Relaxed structures: LuVS4

A uniaxial stress strained LuVS4 along [110]. Positive strain is tensile. Indices refer to the conventional cell of the ordered crystal (I41/amd). The atoms and the rest of the lattice relaxed, so that the only stress is the imposed one.

LuVS4 (I41/amd), -1% uniaxial strain along [110], relaxed in r2SCAN (VASP):
{"group": "Fddd", "origin": 2, "cell": {"a": 7.195, "b": 12.309, "c": 12.522}, "sites": [["Lu", "8a", 0.125, 0.125, 0.125], ["S", "32h", 0.0576, 0.2786, 0.9695], ["V", "8b", 0.125, 0.125, 0.625]]}

LuVS4 (I41/amd), -1% uniaxial strain along [110], relaxed in PBEsol (VASP):
{"group": "Fddd", "origin": 2, "cell": {"a": 7.069, "b": 12.208, "c": 12.431}, "sites": [["Lu", "8a", 0.125, 0.125, 0.125], ["S", "32h", 0.0587, 0.2776, 0.9703], ["V", "8b", 0.125, 0.125, 0.625]]}

LuVS4 (I41/amd), -2% uniaxial strain along [110], relaxed in r2SCAN (VASP):
{"group": "Fddd", "origin": 2, "cell": {"a": 7.202, "b": 12.185, "c": 12.613}, "sites": [["Lu", "8a", 0.125, 0.125, 0.125], ["S", "32h", 0.0576, 0.2776, 0.9686], ["V", "8b", 0.125, 0.125, 0.625]]}

LuVS4 (I41/amd), -2% uniaxial strain along [110], relaxed in PBEsol (VASP):
{"group": "Fddd", "origin": 2, "cell": {"a": 7.072, "b": 12.085, "c": 12.53}, "sites": [["Lu", "8a", 0.125, 0.125, 0.125], ["S", "32h", 0.0587, 0.2765, 0.9693], ["V", "8b", 0.125, 0.125, 0.625]]}

LuVS4 (I41/amd), -3% uniaxial strain along [110], relaxed in r2SCAN (VASP):
{"group": "Fddd", "origin": 2, "cell": {"a": 7.205, "b": 12.061, "c": 12.71}, "sites": [["Lu", "8a", 0.125, 0.125, 0.125], ["S", "32h", 0.0576, 0.2765, 0.9677], ["V", "8b", 0.125, 0.125, 0.625]]}

LuVS4 (I41/amd), -3% uniaxial strain along [110], relaxed in PBEsol (VASP):
{"group": "Fddd", "origin": 2, "cell": {"a": 7.075, "b": 11.962, "c": 12.63}, "sites": [["Lu", "8a", 0.125, 0.125, 0.125], ["S", "32h", 0.0588, 0.2754, 0.9683], ["V", "8b", 0.125, 0.125, 0.625]]}

LuVS4 (I41/amd), -3% uniaxial strain along [110], other dimensions held, relaxed in r2SCAN (VASP):
{"group": "Fddd", "origin": 2, "cell": {"a": 7.19, "b": 12.061, "c": 12.434}, "sites": [["Lu", "8a", 0.125, 0.125, 0.125], ["S", "32h", 0.0574, 0.277, 0.9694], ["V", "8b", 0.125, 0.125, 0.625]]}

LuVS4 (I41/amd), -3% uniaxial strain along [110], other dimensions held, relaxed in PBEsol (VASP):
{"group": "Fddd", "origin": 2, "cell": {"a": 7.064, "b": 11.962, "c": 12.332}, "sites": [["Lu", "8a", 0.125, 0.125, 0.125], ["S", "32h", 0.0586, 0.276, 0.9701], ["V", "8b", 0.125, 0.125, 0.625]]}
